Relaxed structures: Ge

Films of Ge with (001) faces were cut to different thicknesses. Hydrogen caps every broken bond. The in-plane lattice was held at the bulk's, and all atoms relaxed.

The (001) surface of Ge (Fd-3m), 4.3 Å film, hydrogen-capped, relaxed in r2SCAN:
7
Lattice="4.0118 0 0 0 4.0118 0 0 0 17.6415" pbc="T T F"
H 0.813 2.006 6.513
H 3.199 2.006 6.513
Ge 2.006 2.006 7.448
Ge 2.006 0 8.821
Ge 0 0 10.193
H 0 1.193 11.129
H 0 2.819 11.129

The (001) surface of Ge (Fd-3m), 5.7 Å film, hydrogen-capped, relaxed in r2SCAN:
8
Lattice="4.0118 0 0 0 4.0118 0 0 0 19.0616" pbc="T T F"
H 0.812 2.006 6.517
H 3.2 2.006 6.517
Ge 2.006 2.006 7.453
Ge 2.006 0 8.827
Ge 0 0 10.234
Ge 0 2.006 11.608
H 1.194 2.006 12.545
H 2.818 2.006 12.545

The (001) surface of Ge (Fd-3m), 7.1 Å film, hydrogen-capped, relaxed in r2SCAN:
9
Lattice="4.0118 0 0 0 4.0118 0 0 0 20.4817" pbc="T T F"
H 0.811 2.006 6.521
H 3.201 2.006 6.521
Ge 2.006 2.006 7.457
Ge 2.006 0 8.834
Ge 0 0 10.241
Ge 0 2.006 11.648
Ge 2.006 2.006 13.025
H 2.006 0.811 13.961
H 2.006 3.201 13.961

The (001) surface of Ge (Fd-3m), 8.5 Å film, hydrogen-capped, relaxed in r2SCAN:
10
Lattice="4.0118 0 0 0 4.0118 0 0 0 21.9018" pbc="T T F"
H 0.811 2.006 6.523
H 3.201 2.006 6.523
Ge 2.006 2.006 7.46
Ge 2.006 0 8.837
Ge 0 0 10.247
Ge 0 2.006 11.655
Ge 2.006 2.006 13.064
Ge 2.006 0 14.442
H 0.811 0 15.379
H 3.201 0 15.379
